Relaxed structures: BaHfS3

One point defect at a time was put into BaHfS3: S vacancy (6-fold site); Hf vacancy. The perfect cell has 30 atoms. Its lattice was held, and the atoms relaxed.

BaHfS3 (I4/mcm), relaxed in r2SCAN (VASP):
{"group": "I4/mcm", "cell": {"a": 6.951, "c": 10.129}, "sites": [["Ba", "4b", 0, 0.5, 0.25], ["Hf", "4c", 0, 0, 0], ["S", "4a", 0, 0, 0.25], ["S", "8h", 0.1996, 0.3004, 0.5]]}

BaHfS3 (I4/mcm), relaxed in PBEsol (VASP):
{"group": "I4/mcm", "cell": {"a": 6.864, "c": 10.065}, "sites": [["Ba", "4b", 0, 0.5, 0.25], ["Hf", "4c", 0, 0, 0], ["S", "4a", 0, 0, 0.25], ["S", "8h", 0.1936, 0.3064, 0.5]]}

A neutral S vacancy (6-fold site) in BaHfS3 (I4/mcm), 30-atom cell, spin-polarized, relaxed in r2SCAN (VASP):
{"group": "I422", "cell": {"a": 6.951, "c": 30.386}, "sites": [["Ba", "4c", 0, 0.5, 0], ["Ba", "8f", 0, 0.5, 0.1653], ["Hf", "4e", 0, 0, 0.0916], ["Hf", "4e", 0, 0, 0.2536], ["Hf", "4e", 0, 0, 0.4188], ["S", "2b", 0, 0, 0.5], ["S", "4e", 0, 0, 0.1689], ["S", "4e", 0, 0, 0.3363], ["S", "8j", 0.1994, 0.3006, 0.25], ["S", "16k", 0.2114, 0.28, 0.9211]]}

A neutral S vacancy (6-fold site) in BaHfS3 (I4/mcm), 30-atom cell, spin-polarized, relaxed in PBEsol (VASP):
{"group": "I422", "cell": {"a": 6.864, "c": 30.194}, "sites": [["Ba", "4c", 0, 0.5, 0], ["Ba", "8f", 0, 0.5, 0.1649], ["Hf", "4e", 0, 0, 0.0924], ["Hf", "4e", 0, 0, 0.254], ["Hf", "4e", 0, 0, 0.4189], ["S", "2b", 0, 0, 0.5], ["S", "4e", 0, 0, 0.1697], ["S", "4e", 0, 0, 0.3365], ["S", "8j", 0.1928, 0.3072, 0.25], ["S", "16k", 0.2064, 0.2845, 0.9213]]}

A neutral Hf vacancy in BaHfS3 (I4/mcm), 30-atom cell, spin-polarized, relaxed in r2SCAN (VASP):
{"group": "I4/m", "cell": {"a": 6.951, "c": 30.386}, "sites": [["Ba", "4d", 0, 0.5, 0.25], ["Ba", "8g", 0, 0.5, 0.0781], ["Hf", "2b", 0, 0, 0.5], ["Hf", "4e", 0, 0, 0.1628], ["Hf", "4e", 0, 0, 0.3324], ["S", "4e", 0, 0, 0.084], ["S", "4e", 0, 0, 0.2502], ["S", "4e", 0, 0, 0.4163], ["S", "8h", 0.2439, 0.2496, 0], ["S", "16i", 0.1964, 0.3026, 0.3341]]}

A neutral Hf vacancy in BaHfS3 (I4/mcm), 30-atom cell, spin-polarized, relaxed in PBEsol (VASP) (doubtful):
{"group": "I4/m", "cell": {"a": 6.864, "c": 30.194}, "sites": [["Ba", "4d", 0, 0.5, 0.25], ["Ba", "8g", 0, 0.5, 0.076], ["Hf", "2b", 0, 0, 0.5], ["Hf", "4e", 0, 0, 0.1619], ["Hf", "4e", 0, 0, 0.3324], ["S", "4e", 0, 0, 0.0827], ["S", "4e", 0, 0, 0.2498], ["S", "4e", 0, 0, 0.4165], ["S", "8h", 0.2425, 0.2449, 0], ["S", "16i", 0.1895, 0.3096, 0.3345]]}
